Relaxed structures: Hf3Zr3TiN7

The amount of P in Hf3Zr3TiN7 was varied, by putting it in place of one N atom (site 5 of 7) in cells of 28 and 14 atoms. In each cell the atoms and the lattice relaxed.

P substituting for N (site 5 of 7) in Hf3Zr3TiN7 (I4mm), 7.14% P, relaxed in r2SCAN:
28
Lattice="-3.2454 3.2454 0 -3.2443 -3.2443 0 1.6221 1.6221 15.9783" pbc="T T T"
Zr -1.622 -1.622 2.131
N -3.245 0.001 2.147
Zr -1.623 1.623 2.061
N 0 0 2.159
Hf -3.245 0.001 4.536
Hf 0 0 4.511
P -1.623 1.623 4.539
N -1.622 -1.622 4.587
Hf -1.622 -1.622 6.891
N -3.245 0.001 6.919
N 0 0 6.91
Hf -1.623 1.623 6.976
N -1.622 -1.622 9.138
Hf -3.245 0.001 9.196
Hf 0 0 9.194
N -1.623 1.623 9.188
Zr -1.622 -1.622 11.449
N -3.245 0.001 11.429
N 0 0 11.443
Zr -1.623 1.623 11.484
Zr -3.245 0.001 13.744
N -1.622 -1.622 13.76
Zr 0 0 13.78
N -1.623 1.623 13.768
Ti -1.622 -1.622 15.939
N -3.245 0.001 15.904
N 0 0 15.95
Ti -1.623 1.623 15.92

P substituting for N (site 5 of 7) in Hf3Zr3TiN7 (I4mm), 7.14% P, relaxed in PBEsol:
28
Lattice="-3.2245 3.2245 0 -3.224 -3.224 0 1.612 1.612 15.8606" pbc="T T T"
Zr -1.612 1.612 2.045
Zr -1.612 -1.612 2.136
N -3.224 0 2.134
N 0 0 2.14
N -1.612 -1.612 4.538
Hf -3.224 0 4.488
Hf 0 0 4.479
P -1.612 1.612 4.508
Hf -1.612 -1.612 6.826
N -3.224 0 6.856
N 0 0 6.851
Hf -1.612 1.612 6.934
N -1.612 -1.612 9.075
Hf -3.224 0 9.126
Hf 0 0 9.124
N -1.612 1.612 9.129
N -3.224 0 11.348
Zr -1.612 -1.612 11.374
N 0 0 11.358
Zr -1.612 1.612 11.399
Zr -3.224 0 13.638
N -1.612 -1.612 13.666
Zr 0 0 13.67
N -1.612 1.612 13.674
Ti -1.612 -1.612 15.821
N -3.224 0 15.784
N 0 0 15.837
Ti -1.612 1.612 15.811

P substituting for N (site 5 of 7) in Hf3Zr3TiN7 (I4mm), 7.14% P, relaxed in HSE06:
28
Lattice="-3.2354 3.2354 0 -3.2335 -3.2335 0 1.6167 1.6167 15.9251" pbc="T T T"
Zr -1.618 1.618 2.049
Zr -1.617 -1.617 2.108
N -3.234 0.001 2.125
N 0 0 2.144
Hf -3.234 0.001 4.519
Hf 0 0 4.481
P -1.618 1.618 4.515
N -1.617 -1.617 4.564
Hf -1.617 -1.617 6.875
N -3.234 0.001 6.899
N 0 0 6.884
Hf -1.618 1.618 6.949
N -1.617 -1.617 9.114
Hf -3.234 0.001 9.176
Hf 0 0 9.172
N -1.618 1.618 9.166
Zr -1.617 -1.617 11.412
N -3.234 0.001 11.402
N 0 0 11.422
Zr -1.618 1.618 11.459
N -1.617 -1.617 13.714
Zr -3.234 0.001 13.698
Zr 0 0 13.741
N -1.618 1.618 13.726
N -3.234 0.001 15.85
Ti -1.617 -1.617 15.888
N 0 0 15.892
Ti -1.618 1.618 15.857

P substituting for N (site 5 of 7) in Hf3Zr3TiN7 (I4mm), 7.14% P, relaxed in HISS:
28
Lattice="-3.2277 3.2277 0 -3.225 -3.225 0 1.6125 1.6125 15.9008" pbc="T T T"
Zr -1.614 1.614 2.048
Zr -1.613 -1.613 2.095
N -3.226 0.001 2.122
N 0 0 2.144
Hf -3.226 0.001 4.518
Hf 0 0 4.493
P -1.614 1.614 4.503
N -1.613 -1.613 4.561
Hf -1.613 -1.613 6.87
N -3.226 0.001 6.894
N 0 0 6.877
Hf -1.614 1.614 6.928
N -1.613 -1.613 9.097
N -1.614 1.614 9.147
Hf -3.226 0.001 9.163
Hf 0 0 9.154
Zr -1.613 -1.613 11.388
N -3.226 0.001 11.385
N 0 0 11.408
Zr -1.614 1.614 11.439
N -1.613 -1.613 13.685
Zr -3.226 0.001 13.677
Zr 0 0 13.73
N -1.614 1.614 13.699
N -3.226 0.001 15.828
Ti -1.614 1.614 15.829
Ti -1.612 -1.612 15.861
N 0 0 15.868

P substituting for N (site 5 of 7) in Hf3Zr3TiN7 (I4mm), 14.3% P, relaxed in r2SCAN:
14
Lattice="0 -3.2361 0 -3.2361 0 0 1.618 -1.618 -17.0623" pbc="T T T"
Zr 0 -3.236 -15.153
N -1.618 -1.618 -15.189
Hf -1.618 -1.618 -13.009
P 0 -3.236 -11.968
Hf 0 -3.236 -9.274
N -1.618 -1.618 -9.161
N 0 -3.236 -7.081
Hf -1.618 -1.618 -6.929
Zr 0 -3.236 -4.721
N -1.618 -1.618 -4.675
N 0 -3.236 -2.39
Zr -1.618 -1.618 -2.412
Ti 0 -3.236 -0.175
N -1.618 -1.618 -0.238

P substituting for N (site 5 of 7) in Hf3Zr3TiN7 (I4mm), 14.3% P, relaxed in PBEsol:
14
Lattice="0 -3.2114 0 -3.2114 0 0 1.6057 -1.6057 -16.9868" pbc="T T T"
Zr 0 -3.211 -15.11
N -1.606 -1.606 -15.11
Hf -1.606 -1.606 -12.951
P 0 -3.211 -11.899
Hf 0 -3.211 -9.212
N -1.606 -1.606 -9.132
N 0 -3.211 -7.027
Hf -1.606 -1.606 -6.901
Zr 0 -3.211 -4.696
N -1.606 -1.606 -4.657
N 0 -3.211 -2.387
Zr -1.606 -1.606 -2.404
Ti 0 -3.211 -0.189
N -1.606 -1.606 -0.245

P substituting for N (site 5 of 7) in Hf3Zr3TiN7 (I4mm), 14.3% P, relaxed in HSE06:
14
Lattice="0 -3.2237 0 -3.2237 0 0 1.6118 -1.6118 -17.049" pbc="T T T"
Zr 0 -3.224 -15.167
N -1.612 -1.612 -15.197
Hf -1.612 -1.612 -13.019
P 0 -3.224 -11.954
Hf 0 -3.224 -9.256
N -1.612 -1.612 -9.142
N 0 -3.224 -7.061
Hf -1.612 -1.612 -6.906
Zr 0 -3.224 -4.707
N -1.612 -1.612 -4.66
N 0 -3.224 -2.384
Zr -1.612 -1.612 -2.414
N -1.612 -1.612 -0.25
Ti 0 -3.224 -0.177

P substituting for N (site 5 of 7) in Hf3Zr3TiN7 (I4mm), 14.3% P, relaxed in HISS:
14
Lattice="0 -3.2179 0 -3.2179 0 0 1.6089 -1.6089 -16.9992" pbc="T T T"
N -1.609 -1.609 -15.176
Zr 0 -3.218 -15.098
Hf -1.609 -1.609 -12.985
P 0 -3.218 -11.926
Hf 0 -3.218 -9.244
N -1.609 -1.609 -9.11
N 0 -3.218 -7.047
Hf -1.609 -1.609 -6.885
Zr 0 -3.218 -4.693
N -1.609 -1.609 -4.645
N 0 -3.218 -2.364
Zr -1.609 -1.609 -2.409
Ti 0 -3.218 -0.168
N -1.609 -1.609 -0.245
